Relaxed structures: NiSi

Films of NiSi with (001) faces were cut to different thicknesses. Each has the bulk's composition, and bare surfaces. The in-plane lattice was held at the bulk's, and all atoms relaxed.

The (001) surface of NiSi (Pnma), 5.6 Å film, relaxed in PBEsol (VASP):
8
Lattice="5.1385 0 0 0 3.3155 0 0 0 17.6184" pbc="T T F"
Si 4.212 2.487 6.775
Ni 2.721 0.829 7.184
Ni 0.079 0.829 7.842
Si 1.627 2.487 8.242
Si 3.511 0.829 9.377
Ni 5.059 2.487 9.776
Ni 2.417 2.487 10.434
Si 0.927 0.829 10.843

The (001) surface of NiSi (Pnma), 8.3 Å film, relaxed in PBEsol (VASP):
12
Lattice="5.1385 0 0 0 3.3155 0 0 0 20.3934" pbc="T T F"
Si 4.172 2.487 6.707
Ni 2.669 0.829 7.15
Ni 0.053 0.829 7.794
Si 1.624 2.487 8.295
Si 3.502 0.829 9.296
Ni 5.09 2.487 9.856
Ni 2.52 2.487 10.537
Si 0.933 0.829 11.098
Si 4.193 2.487 12.098
Ni 2.622 0.829 12.6
Ni 0.1 0.829 13.243
Si 1.603 2.487 13.687

The (001) surface of NiSi (Pnma), 11.1 Å film, relaxed in PBEsol (VASP):
16
Lattice="5.1385 0 0 0 3.3155 0 0 0 23.1685" pbc="T T F"
Si 4.172 2.487 6.726
Ni 2.675 0.829 7.149
Ni 0.063 0.829 7.805
Si 1.64 2.487 8.303
Si 3.506 0.829 9.301
Ni 5.099 2.487 9.858
Ni 2.521 2.487 10.543
Si 0.922 0.829 11.119
Si 4.216 2.487 12.05
Ni 2.617 0.829 12.626
Ni 0.04 0.829 13.311
Si 1.632 2.487 13.867
Si 3.498 0.829 14.866
Ni 5.076 2.487 15.363
Ni 2.463 2.487 16.02
Si 0.967 0.829 16.442
